Relaxed structures: Pd5Hg

Biaxial strain was applied to Pd5Hg in the (11-20) plane. Positive strain is tensile. The atoms and the rest of the lattice relaxed, so that the only stress is the imposed one.

Pd5Hg (P3m1), -1% biaxial strain in the (11-20) plane, relaxed in PBE (VASP):
{"group": "Cm", "cell": {"a": 4.938, "b": 2.925, "c": 26.979, "beta": 90.0}, "sites": [["Hg", "2a", 0.0002, 0, 0.1636], ["Hg", "2a", 0.3387, 0, 0.42], ["Pd", "2a", 0.0004, 0, 0.8321], ["Pd", "2a", 0.0013, 0, 0.6699], ["Pd", "2a", 0.157, 0.5, 0.913], ["Pd", "2a", 0.1584, 0.5, 0.5885], ["Pd", "2a", 0.1595, 0.5, 0.2503], ["Pd", "2a", 0.3409, 0, 0.077], ["Pd", "2a", 0.3451, 0, 0.751], ["Pd", "2a", 0.4991, 0.5, 0.5063], ["Pd", "2a", 0.4996, 0.5, 0.3336], ["Pd", "2a", 0.4997, 0.5, 0.9946]]}

Pd5Hg (P3m1), -0.5% biaxial strain in the (11-20) plane, relaxed in PBE (VASP):
{"group": "Cm", "cell": {"a": 4.963, "b": 2.901, "c": 27.115, "beta": 90.0}, "sites": [["Hg", "2a", 0.0002, 0, 0.1636], ["Hg", "2a", 0.336, 0, 0.42], ["Pd", "2a", 0.0001, 0, 0.8321], ["Pd", "2a", 0.0005, 0, 0.6699], ["Pd", "2a", 0.1619, 0.5, 0.913], ["Pd", "2a", 0.1626, 0.5, 0.5885], ["Pd", "2a", 0.1634, 0.5, 0.2503], ["Pd", "2a", 0.3371, 0, 0.077], ["Pd", "2a", 0.339, 0, 0.751], ["Pd", "2a", 0.4995, 0.5, 0.5063], ["Pd", "2a", 0.4998, 0.5, 0.9946], ["Pd", "2a", 0.4999, 0.5, 0.3336]]}

Pd5Hg (P3m1), +0.5% biaxial strain in the (11-20) plane, relaxed in PBE (VASP):
{"group": "Cm", "cell": {"a": 5.013, "b": 2.861, "c": 27.388, "beta": 90.0}, "sites": [["Hg", "2a", 0.0003, 0, 0.8364], ["Hg", "2a", 0.169, 0.5, 0.58], ["Pd", "2a", 0, 0, 0.6664], ["Pd", "2a", 0.0006, 0, 0.3301], ["Pd", "2a", 0.17, 0.5, 0.9231], ["Pd", "2a", 0.1718, 0.5, 0.249], ["Pd", "2a", 0.3289, 0, 0.087], ["Pd", "2a", 0.3297, 0, 0.4115], ["Pd", "2a", 0.3306, 0, 0.7496], ["Pd", "2a", 0.4996, 0.5, 0.4936], ["Pd", "2a", 0.4997, 0.5, 0.0054], ["Pd", "2a", 0.5, 0.5, 0.1679]]}

Pd5Hg (P3m1), +1% biaxial strain in the (11-20) plane, relaxed in PBE (VASP):
{"group": "Cm", "cell": {"a": 5.038, "b": 2.844, "c": 27.524, "beta": 90.0}, "sites": [["Hg", "2a", 0.0003, 0, 0.8365], ["Hg", "2a", 0.1711, 0.5, 0.5799], ["Pd", "2a", 0.0001, 0, 0.1679], ["Pd", "2a", 0.0012, 0, 0.33], ["Pd", "2a", 0.1729, 0.5, 0.9232], ["Pd", "2a", 0.1763, 0.5, 0.249], ["Pd", "2a", 0.325, 0, 0.087], ["Pd", "2a", 0.3263, 0, 0.4115], ["Pd", "2a", 0.3281, 0, 0.7496], ["Pd", "2a", 0.4992, 0.5, 0.4936], ["Pd", "2a", 0.4995, 0.5, 0.0055], ["Pd", "2a", 0.5, 0.5, 0.6664]]}

Pd5Hg (P3m1), +1% biaxial strain in the (11-20) plane, other dimensions held, relaxed in PBE (VASP):
{"group": "Cm", "cell": {"a": 5.038, "b": 2.88, "c": 27.524, "beta": 90.0}, "sites": [["Hg", "2a", 0.0002, 0, 0.8365], ["Hg", "2a", 0.1686, 0.5, 0.5799], ["Pd", "2a", 0.0001, 0, 0.6664], ["Pd", "2a", 0.0005, 0, 0.33], ["Pd", "2a", 0.1694, 0.5, 0.9232], ["Pd", "2a", 0.171, 0.5, 0.249], ["Pd", "2a", 0.3296, 0, 0.0871], ["Pd", "2a", 0.3302, 0, 0.4114], ["Pd", "2a", 0.3312, 0, 0.7496], ["Pd", "2a", 0.4997, 0.5, 0.4935], ["Pd", "2a", 0.4997, 0.5, 0.0055], ["Pd", "2a", 0.5, 0.5, 0.1679]]}
